Relaxed structures: C12H16Cl2AuN4O2

Biaxial strain was applied to C12H16Cl2AuN4O2 in the (001) plane. Positive strain is tensile. The atoms and the rest of the lattice relaxed, so that the only stress is the imposed one.

C12H16Cl2AuN4O2 (P-1), -1.6% biaxial strain in the (001) plane, relaxed in r2SCAN+D3(BJ):
{"group": "P-1", "cell": {"a": 3.737, "b": 7.791, "c": 12.579, "alpha": 87.35, "beta": 83.56, "gamma": 84.46}, "sites": [["Au", "1d", 0.5, 0, 0], ["C", "2i", 0.0842, 0.2036, 0.4242], ["C", "2i", 0.1886, 0.2984, 0.5157], ["C", "2i", 0.3717, 0.2341, 0.6885], ["C", "2i", 0.4064, 0.1159, 0.7752], ["C", "2i", 0.4416, 0.6633, 0.1266], ["C", "2i", 0.4782, 0.551, 0.2139], ["Cl", "2i", 0.076, 0.2174, 0.1047], ["H", "2i", 0.0001, 0.7033, 0.6376], ["H", "2i", 0.0316, 0.6127, 0.4496], ["H", "2i", 0.1379, 0.8743, 0.5498], ["H", "2i", 0.3109, 0.1185, 0.3894], ["H", "2i", 0.353, 0.9822, 0.7724], ["H", "2i", 0.3642, 0.6251, 0.0516], ["H", "2i", 0.4213, 0.3705, 0.4913], ["H", "2i", 0.4297, 0.417, 0.2083], ["N", "2i", 0.4268, 0.3988, 0.6937], ["N", "2i", 0.4968, 0.1708, 0.8659], ["O", "2i", 0.2772, 0.1727, 0.5995]]}

C12H16Cl2AuN4O2 (P-1), -1.6% biaxial strain in the (001) plane, relaxed in rVV10:
{"group": "P-1", "cell": {"a": 3.747, "b": 7.8, "c": 12.606, "alpha": 87.47, "beta": 83.31, "gamma": 84.28}, "sites": [["Au", "1d", 0.5, 0, 0], ["C", "2i", 0.0927, 0.2009, 0.4191], ["C", "2i", 0.1889, 0.2975, 0.5115], ["C", "2i", 0.3715, 0.2345, 0.6864], ["C", "2i", 0.4023, 0.1167, 0.7739], ["C", "2i", 0.4414, 0.6611, 0.1281], ["C", "2i", 0.4761, 0.5489, 0.216], ["Cl", "2i", 0.062, 0.2235, 0.1074], ["H", "2i", 0.0078, 0.294, 0.3568], ["H", "2i", 0.0371, 0.6147, 0.4538], ["H", "2i", 0.1279, 0.8792, 0.5559], ["H", "2i", 0.3252, 0.1172, 0.3845], ["H", "2i", 0.3445, 0.9828, 0.7717], ["H", "2i", 0.363, 0.6221, 0.053], ["H", "2i", 0.4207, 0.3715, 0.4878], ["H", "2i", 0.4253, 0.4145, 0.2105], ["N", "2i", 0.4291, 0.4003, 0.6911], ["N", "2i", 0.4938, 0.1721, 0.865], ["O", "2i", 0.2782, 0.1712, 0.5968]]}

C12H16Cl2AuN4O2 (P-1), -1.6% biaxial strain in the (001) plane, relaxed in HSE06+D3(BJ):
{"group": "P-1", "cell": {"a": 3.799, "b": 7.795, "c": 12.545, "alpha": 88.04, "beta": 84.38, "gamma": 84.52}, "sites": [["Au", "1d", 0.5, 0, 0], ["C", "2i", 0.0899, 0.204, 0.4242], ["C", "2i", 0.1903, 0.2979, 0.5174], ["C", "2i", 0.368, 0.2345, 0.6902], ["C", "2i", 0.3997, 0.1168, 0.7764], ["C", "2i", 0.4427, 0.6653, 0.1238], ["C", "2i", 0.4775, 0.553, 0.2102], ["Cl", "2i", 0.0759, 0.2127, 0.105], ["H", "2i", 0.0104, 0.2972, 0.3622], ["H", "2i", 0.0266, 0.6122, 0.4492], ["H", "2i", 0.1298, 0.8731, 0.5522], ["H", "2i", 0.3126, 0.1187, 0.3902], ["H", "2i", 0.3433, 0.9838, 0.7724], ["H", "2i", 0.363, 0.6278, 0.0483], ["H", "2i", 0.4191, 0.3699, 0.4946], ["H", "2i", 0.4264, 0.4196, 0.2035], ["N", "2i", 0.4266, 0.3975, 0.697], ["N", "2i", 0.4918, 0.1704, 0.8674], ["O", "2i", 0.2737, 0.1741, 0.6006]]}

C12H16Cl2AuN4O2 (P-1), -0.8% biaxial strain in the (001) plane, relaxed in r2SCAN+D3(BJ):
{"group": "P-1", "cell": {"a": 3.767, "b": 7.854, "c": 12.507, "alpha": 87.67, "beta": 83.46, "gamma": 84.45}, "sites": [["Au", "1d", 0.5, 0, 0], ["C", "2i", 0.0825, 0.2038, 0.4232], ["C", "2i", 0.1869, 0.2984, 0.515], ["C", "2i", 0.37, 0.2345, 0.6885], ["C", "2i", 0.405, 0.1168, 0.775], ["C", "2i", 0.4408, 0.6652, 0.1255], ["C", "2i", 0.4781, 0.5533, 0.2126], ["Cl", "2i", 0.0764, 0.2147, 0.1064], ["H", "2i", 0.0005, 0.7045, 0.6391], ["H", "2i", 0.0312, 0.6128, 0.4497], ["H", "2i", 0.1383, 0.8729, 0.5504], ["H", "2i", 0.3071, 0.1189, 0.3881], ["H", "2i", 0.3508, 0.9844, 0.7717], ["H", "2i", 0.3624, 0.628, 0.05], ["H", "2i", 0.4183, 0.3696, 0.4904], ["H", "2i", 0.4292, 0.4205, 0.2064], ["N", "2i", 0.4257, 0.3976, 0.6944], ["N", "2i", 0.4968, 0.1704, 0.8663], ["O", "2i", 0.2745, 0.1739, 0.599]]}

C12H16Cl2AuN4O2 (P-1), -0.8% biaxial strain in the (001) plane, relaxed in rVV10:
{"group": "P-1", "cell": {"a": 3.777, "b": 7.863, "c": 12.527, "alpha": 87.8, "beta": 83.16, "gamma": 84.27}, "sites": [["Au", "1d", 0.5, 0, 0], ["C", "2i", 0.0913, 0.2008, 0.418], ["C", "2i", 0.1873, 0.2975, 0.5107], ["C", "2i", 0.3696, 0.235, 0.6864], ["C", "2i", 0.4007, 0.1177, 0.7737], ["C", "2i", 0.4403, 0.663, 0.127], ["C", "2i", 0.4757, 0.5512, 0.2147], ["Cl", "2i", 0.0614, 0.2211, 0.1089], ["H", "2i", 0.0084, 0.2921, 0.355], ["H", "2i", 0.0366, 0.6148, 0.4542], ["H", "2i", 0.1286, 0.878, 0.5566], ["H", "2i", 0.3216, 0.1167, 0.3832], ["H", "2i", 0.3417, 0.9852, 0.771], ["H", "2i", 0.3606, 0.6251, 0.0514], ["H", "2i", 0.4179, 0.3705, 0.4867], ["H", "2i", 0.4246, 0.418, 0.2086], ["N", "2i", 0.4281, 0.3992, 0.6917], ["N", "2i", 0.4939, 0.1718, 0.8654], ["O", "2i", 0.2752, 0.1726, 0.5962]]}

C12H16Cl2AuN4O2 (P-1), -0.8% biaxial strain in the (001) plane, relaxed in HSE06+D3(BJ):
{"group": "P-1", "cell": {"a": 3.83, "b": 7.859, "c": 12.477, "alpha": 88.58, "beta": 84.33, "gamma": 84.51}, "sites": [["Au", "1d", 0.5, 0, 0], ["C", "2i", 0.0902, 0.2042, 0.4233], ["C", "2i", 0.1902, 0.2979, 0.5172], ["C", "2i", 0.3663, 0.2347, 0.6907], ["C", "2i", 0.3972, 0.1175, 0.7765], ["C", "2i", 0.441, 0.6676, 0.1221], ["C", "2i", 0.4756, 0.5558, 0.208], ["Cl", "2i", 0.076, 0.21, 0.1068], ["H", "2i", 0.0138, 0.2958, 0.3608], ["H", "2i", 0.0241, 0.612, 0.4491], ["H", "2i", 0.1291, 0.8712, 0.5532], ["H", "2i", 0.3106, 0.1184, 0.3892], ["H", "2i", 0.3388, 0.9861, 0.7716], ["H", "2i", 0.3598, 0.6313, 0.0461], ["H", "2i", 0.4184, 0.3684, 0.4946], ["H", "2i", 0.4228, 0.4238, 0.2005], ["N", "2i", 0.427, 0.396, 0.6985], ["N", "2i", 0.4913, 0.1698, 0.8681], ["O", "2i", 0.2707, 0.1754, 0.6004]]}

C12H16Cl2AuN4O2 (P-1), +0.8% biaxial strain in the (001) plane, relaxed in r2SCAN+D3(BJ):
{"group": "P-1", "cell": {"a": 3.828, "b": 7.981, "c": 12.376, "alpha": 88.43, "beta": 83.19, "gamma": 84.45}, "sites": [["Au", "1d", 0.5, 0, 0], ["C", "2i", 0.0789, 0.2051, 0.4222], ["C", "2i", 0.1833, 0.2991, 0.515], ["C", "2i", 0.3668, 0.2353, 0.6893], ["C", "2i", 0.4026, 0.1184, 0.775], ["C", "2i", 0.4379, 0.6693, 0.1227], ["C", "2i", 0.4765, 0.558, 0.209], ["Cl", "2i", 0.0757, 0.2096, 0.1094], ["H", "2i", 0.0017, 0.7058, 0.6406], ["H", "2i", 0.0306, 0.6126, 0.4486], ["H", "2i", 0.1394, 0.8695, 0.5508], ["H", "2i", 0.2993, 0.1204, 0.3862], ["H", "2i", 0.3464, 0.9887, 0.7703], ["H", "2i", 0.3568, 0.6342, 0.0464], ["H", "2i", 0.4123, 0.3682, 0.49], ["H", "2i", 0.4262, 0.4277, 0.2015], ["N", "2i", 0.4242, 0.3953, 0.6969], ["N", "2i", 0.4976, 0.1695, 0.8673], ["O", "2i", 0.2686, 0.1767, 0.5988]]}

C12H16Cl2AuN4O2 (P-1), +0.8% biaxial strain in the (001) plane, relaxed in rVV10:
{"group": "P-1", "cell": {"a": 3.838, "b": 7.99, "c": 12.384, "alpha": 88.54, "beta": 82.79, "gamma": 84.27}, "sites": [["Au", "1d", 0.5, 0, 0], ["C", "2i", 0.0857, 0.2016, 0.4167], ["C", "2i", 0.183, 0.298, 0.5102], ["C", "2i", 0.3659, 0.2357, 0.6868], ["C", "2i", 0.3979, 0.1192, 0.7736], ["C", "2i", 0.4367, 0.6672, 0.1246], ["C", "2i", 0.4735, 0.5561, 0.2117], ["Cl", "2i", 0.0593, 0.2166, 0.1116], ["H", "2i", 0.0056, 0.2901, 0.353], ["H", "2i", 0.0361, 0.6143, 0.4535], ["H", "2i", 0.1324, 0.8746, 0.5567], ["H", "2i", 0.3111, 0.1173, 0.381], ["H", "2i", 0.3364, 0.9895, 0.7696], ["H", "2i", 0.3541, 0.6315, 0.0483], ["H", "2i", 0.4118, 0.3684, 0.4855], ["H", "2i", 0.4209, 0.4254, 0.2045], ["N", "2i", 0.4268, 0.3967, 0.6937], ["N", "2i", 0.495, 0.1708, 0.8662], ["O", "2i", 0.2681, 0.1753, 0.5958]]}

C12H16Cl2AuN4O2 (P-1), +0.8% biaxial strain in the (001) plane, relaxed in HSE06+D3(BJ):
{"group": "P-1", "cell": {"a": 3.892, "b": 7.986, "c": 12.353, "alpha": 89.42, "beta": 84.12, "gamma": 84.5}, "sites": [["Au", "1d", 0.5, 0, 0], ["C", "2i", 0.0876, 0.2053, 0.4223], ["C", "2i", 0.1877, 0.2983, 0.5173], ["C", "2i", 0.3639, 0.2351, 0.6915], ["C", "2i", 0.3949, 0.119, 0.7766], ["C", "2i", 0.4371, 0.6719, 0.1193], ["C", "2i", 0.4721, 0.5609, 0.2045], ["Cl", "2i", 0.0767, 0.2053, 0.1095], ["H", "2i", 0.0137, 0.2944, 0.3594], ["H", "2i", 0.0221, 0.6118, 0.4479], ["H", "2i", 0.1294, 0.868, 0.5537], ["H", "2i", 0.3037, 0.1196, 0.3873], ["H", "2i", 0.3338, 0.9903, 0.7703], ["H", "2i", 0.3533, 0.6377, 0.0425], ["H", "2i", 0.4138, 0.3665, 0.4946], ["H", "2i", 0.417, 0.4315, 0.1957], ["N", "2i", 0.4274, 0.3932, 0.701], ["N", "2i", 0.4924, 0.1688, 0.8692], ["O", "2i", 0.2654, 0.1779, 0.6003]]}

C12H16Cl2AuN4O2 (P-1), +1.6% biaxial strain in the (001) plane, relaxed in r2SCAN+D3(BJ):
{"group": "P-1", "cell": {"a": 3.858, "b": 8.044, "c": 12.315, "alpha": 88.82, "beta": 83.04, "gamma": 84.45}, "sites": [["Au", "1d", 0.5, 0, 0], ["C", "2i", 0.0768, 0.2062, 0.4219], ["C", "2i", 0.1818, 0.2997, 0.5152], ["C", "2i", 0.3655, 0.2356, 0.6898], ["C", "2i", 0.4017, 0.1192, 0.7751], ["C", "2i", 0.4361, 0.6714, 0.1213], ["C", "2i", 0.4751, 0.5604, 0.2072], ["Cl", "2i", 0.0753, 0.2072, 0.1107], ["H", "2i", 0.0031, 0.7057, 0.641], ["H", "2i", 0.0297, 0.6121, 0.4477], ["H", "2i", 0.1402, 0.8675, 0.5507], ["H", "2i", 0.2951, 0.1218, 0.3852], ["H", "2i", 0.3444, 0.9907, 0.7696], ["H", "2i", 0.3539, 0.6373, 0.0446], ["H", "2i", 0.4099, 0.3676, 0.4901], ["H", "2i", 0.424, 0.4313, 0.1991], ["N", "2i", 0.4241, 0.3941, 0.6982], ["N", "2i", 0.4982, 0.169, 0.8678], ["O", "2i", 0.2658, 0.1781, 0.5989]]}

C12H16Cl2AuN4O2 (P-1), +1.6% biaxial strain in the (001) plane, relaxed in rVV10:
{"group": "P-1", "cell": {"a": 3.868, "b": 8.054, "c": 12.321, "alpha": 88.94, "beta": 82.52, "gamma": 84.28}, "sites": [["Au", "1d", 0.5, 0, 0], ["C", "2i", 0.0838, 0.2025, 0.4166], ["C", "2i", 0.1817, 0.2984, 0.5105], ["C", "2i", 0.3647, 0.2361, 0.6873], ["C", "2i", 0.3972, 0.12, 0.7736], ["C", "2i", 0.4346, 0.6694, 0.1233], ["C", "2i", 0.472, 0.5586, 0.21], ["Cl", "2i", 0.0577, 0.2144, 0.1128], ["H", "2i", 0.0048, 0.2898, 0.3527], ["H", "2i", 0.0349, 0.6138, 0.4525], ["H", "2i", 0.1333, 0.8726, 0.5563], ["H", "2i", 0.307, 0.1182, 0.3801], ["H", "2i", 0.3345, 0.9915, 0.769], ["H", "2i", 0.3507, 0.6347, 0.0466], ["H", "2i", 0.4098, 0.3675, 0.4855], ["H", "2i", 0.4186, 0.429, 0.2021], ["N", "2i", 0.4268, 0.3955, 0.695], ["N", "2i", 0.4959, 0.1702, 0.8666], ["O", "2i", 0.2651, 0.1767, 0.5959]]}

C12H16Cl2AuN4O2 (P-1), +1.6% biaxial strain in the (001) plane, relaxed in HSE06+D3(BJ):
{"group": "P-1", "cell": {"a": 3.923, "b": 8.05, "c": 12.291, "alpha": 89.41, "beta": 83.89, "gamma": 84.5}, "sites": [["Au", "1d", 0.5, 0, 0], ["C", "2i", 0.082, 0.2062, 0.4218], ["C", "2i", 0.1834, 0.2988, 0.5168], ["C", "2i", 0.3622, 0.2356, 0.6912], ["C", "2i", 0.3952, 0.1197, 0.7762], ["C", "2i", 0.4372, 0.6734, 0.1191], ["C", "2i", 0.4741, 0.5626, 0.2043], ["Cl", "2i", 0.0778, 0.2034, 0.1103], ["H", "2i", 0.0055, 0.2943, 0.359], ["H", "2i", 0.0248, 0.6122, 0.4477], ["H", "2i", 0.132, 0.8671, 0.553], ["H", "2i", 0.2964, 0.1217, 0.3857], ["H", "2i", 0.335, 0.992, 0.7697], ["H", "2i", 0.3531, 0.6398, 0.0421], ["H", "2i", 0.4073, 0.3666, 0.4931], ["H", "2i", 0.4203, 0.4341, 0.1954], ["N", "2i", 0.4246, 0.3924, 0.701], ["N", "2i", 0.4933, 0.1685, 0.869], ["O", "2i", 0.2628, 0.1791, 0.5998]]}

C12H16Cl2AuN4O2 (P-1), +1.6% biaxial strain in the (001) plane, other dimensions held, relaxed in r2SCAN+D3(BJ):
{"group": "P-1", "cell": {"a": 3.859, "b": 8.045, "c": 12.44, "alpha": 87.94, "beta": 83.16, "gamma": 84.46}, "sites": [["Au", "1d", 0.5, 0, 0], ["C", "2i", 0.0873, 0.2054, 0.4239], ["C", "2i", 0.1892, 0.299, 0.5159], ["C", "2i", 0.3685, 0.2356, 0.6901], ["C", "2i", 0.404, 0.1191, 0.7758], ["C", "2i", 0.4401, 0.6706, 0.1228], ["C", "2i", 0.478, 0.5597, 0.2091], ["Cl", "2i", 0.0808, 0.2071, 0.1091], ["H", "2i", 0.0105, 0.2935, 0.3603], ["H", "2i", 0.0234, 0.6132, 0.4488], ["H", "2i", 0.1311, 0.868, 0.5492], ["H", "2i", 0.3061, 0.1206, 0.3893], ["H", "2i", 0.3496, 0.9902, 0.7712], ["H", "2i", 0.3613, 0.6361, 0.0468], ["H", "2i", 0.4169, 0.3676, 0.491], ["H", "2i", 0.4292, 0.4302, 0.2019], ["N", "2i", 0.4248, 0.3945, 0.6973], ["N", "2i", 0.497, 0.1693, 0.8676], ["O", "2i", 0.272, 0.1776, 0.6002]]}

C12H16Cl2AuN4O2 (P-1), +1.6% biaxial strain in the (001) plane, other dimensions held, relaxed in rVV10:
{"group": "P-1", "cell": {"a": 3.869, "b": 8.054, "c": 12.458, "alpha": 88.24, "beta": 82.84, "gamma": 84.28}, "sites": [["Au", "1d", 0.5, 0, 0], ["C", "2i", 0.0921, 0.2019, 0.4189], ["C", "2i", 0.1868, 0.2978, 0.5118], ["C", "2i", 0.366, 0.2357, 0.6881], ["C", "2i", 0.3979, 0.1196, 0.7744], ["C", "2i", 0.4397, 0.6689, 0.1243], ["C", "2i", 0.4759, 0.5582, 0.2111], ["Cl", "2i", 0.0654, 0.2136, 0.1115], ["H", "2i", 0.016, 0.2894, 0.3546], ["H", "2i", 0.0308, 0.6149, 0.453], ["H", "2i", 0.1261, 0.8729, 0.555], ["H", "2i", 0.3158, 0.1174, 0.3845], ["H", "2i", 0.3382, 0.9907, 0.7704], ["H", "2i", 0.3589, 0.6338, 0.0483], ["H", "2i", 0.4144, 0.3675, 0.4875], ["H", "2i", 0.4245, 0.4284, 0.2039], ["N", "2i", 0.426, 0.3954, 0.6948], ["N", "2i", 0.4934, 0.1702, 0.8666], ["O", "2i", 0.269, 0.1761, 0.5975]]}

C12H16Cl2AuN4O2 (P-1), +1.6% biaxial strain in the (001) plane, other dimensions held, relaxed in HSE06+D3(BJ):
{"group": "P-1", "cell": {"a": 3.923, "b": 8.05, "c": 12.418, "alpha": 88.34, "beta": 84.01, "gamma": 84.52}, "sites": [["Au", "1d", 0.5, 0, 0], ["C", "2i", 0.0929, 0.2052, 0.4237], ["C", "2i", 0.1905, 0.2981, 0.5172], ["C", "2i", 0.365, 0.2357, 0.6913], ["C", "2i", 0.3976, 0.1197, 0.7769], ["C", "2i", 0.4416, 0.6724, 0.121], ["C", "2i", 0.4776, 0.5617, 0.2067], ["Cl", "2i", 0.0841, 0.2032, 0.1085], ["H", "2i", 0.0192, 0.6136, 0.4493], ["H", "2i", 0.0196, 0.2934, 0.36], ["H", "2i", 0.1225, 0.8679, 0.5517], ["H", "2i", 0.308, 0.1206, 0.39], ["H", "2i", 0.3405, 0.9915, 0.7715], ["H", "2i", 0.3609, 0.6384, 0.0447], ["H", "2i", 0.4137, 0.3668, 0.4937], ["H", "2i", 0.4263, 0.4328, 0.1989], ["N", "2i", 0.4247, 0.3929, 0.6995], ["N", "2i", 0.4921, 0.169, 0.8687], ["O", "2i", 0.269, 0.1787, 0.601]]}
